BaCaCo2O8 (C2)

BaCaCo2O8 was modelled from BaIrO4 (C2/c) by replacing 50% of the Ba by Ca in an ordered pattern, then replacing Ir by Co. Under r2SCAN, the cell relaxed in another spin state than its last run found. The relaxed state has a net moment of 2.0 μB per cell, against 2.0, and lies 0.030 eV per cell higher. The last r2SCAN run on this cell left a force of 0.24 eV/Å, so it isn't at rest in the electronic state that this run found.

Method
r2SCAN: meta-GGA DFT (VASP), gave the structure
HSE06: hybrid DFT (VASP), at the r2SCAN geometry
PBEsol: plane-wave DFT (VASP), relaxed for itself

Computing times, on virtual CPUs of a shared Intel Xeon server
Method | k-points | One run
r2SCAN (VASP) | 6×6×6 | not given
r2SCAN (GPAW) | 6×6×6 | 17 min on 8 CPUs
PBEsol (VASP) | 6×6×6 | not given
HSE06 (VASP) | 4×4×3 | not given
One run is the wall time to compute the 12-atom cell from scratch, at fixed geometry with those k-points, plus any analysis of its bands, orbitals and charges, which differs between methods.

Bulk BaCaCo2O8 was computed with parallel spins. At its relaxed geometry under PBEsol, one antiparallel start ends about 55 meV per magnetic atom higher, and no other order was tried.

Structure
{"space_group": "C2 (No. 5)", "abc_angstrom": [6.838, 9.505, 5.376], "angles": [90, 109.66, 90], "sites": [["O", "4c", 0.0668, 0.3665, 0.7763], ["O", "4c", 0.439, 0.1234, 0.2237], ["O", "4c", 0.226, 0.0029, 0.7628], ["O", "4c", 0.2732, 0.492, 0.5054], ["Ca", "2b", 0, 0.1804, 0.5], ["Ba", "2a", 0, 0.8545, 0], ["Co", "2b", 0, 0.4991, 0.5], ["Co", "2a", 0, 0.4962, 0]]}

Properties
Property | r2SCAN | HSE06 | PBEsol
Band gap (eV) | 0.16 | 2.40 | 0.00
Formation energy (eV/atom) | −1.606 | n/a | −1.530
Spin moment per atom (μB) | 0.17 | 0.17 | 0.17
Volume per atom (Å³) | 13.71 | n/a | 13.43

The r2SCAN gap is so narrow that the bands may be crossed or inverted. PBEsol+DMFT in the program w2dynamics has no result, as its self-consistent loop didn't settle.

Stability
At 0 K, the machine-learned potential CHGNet 0.3.0 finds it unstable, with imaginary vibration at the zone centre (down to 46i cm⁻¹).